Relaxed structures: SrBi2O6

In SrBi2O6, a fraction x of the Sr atoms was replaced by Ba. Every composition used one cell of 18 atoms with 2 of these sites, and the atoms and the lattice relaxed.

BaSrBi4O12 (C2/m), relaxed in PBEsol (VASP):
{"group": "C2/m", "cell": {"a": 12.392, "b": 9.703, "c": 5.598, "beta": 116.78}, "sites": [["Ba", "2a", 0, 0, 0], ["Bi", "8j", 0.2477, 0.3334, 0.2484], ["O", "4i", 0.1415, 0.5, 0.2744], ["O", "4i", 0.144, 0, 0.762], ["O", "8j", 0.1417, 0.1901, 0.3335], ["O", "8j", 0.1438, 0.3153, 0.8276], ["Sr", "2d", 0, 0.5, 0.5]]}

BaBi2O6 (P-31m), relaxed in r2SCAN (VASP):
{"group": "P-31m", "cell": {"a": 5.619, "c": 5.77}, "sites": [["Ba", "1a", 0, 0, 0], ["Bi", "2d", "1/3", "2/3", 0.5], ["O", "6k", 0, 0.38, 0.7059]]}

BaBi2O6 (started in P-31m), relaxed in PBEsol (VASP):
{"group": "C2/m", "cell": {"a": 5.613, "b": 9.721, "c": 5.718, "beta": 90.0}, "sites": [["Ba", "2a", 0, 0, 0], ["Bi", "4h", 0, 0.3333, 0.5], ["O", "4i", 0.1212, 0.5, 0.709], ["O", "8j", 0.1894, 0.1894, 0.709]]}
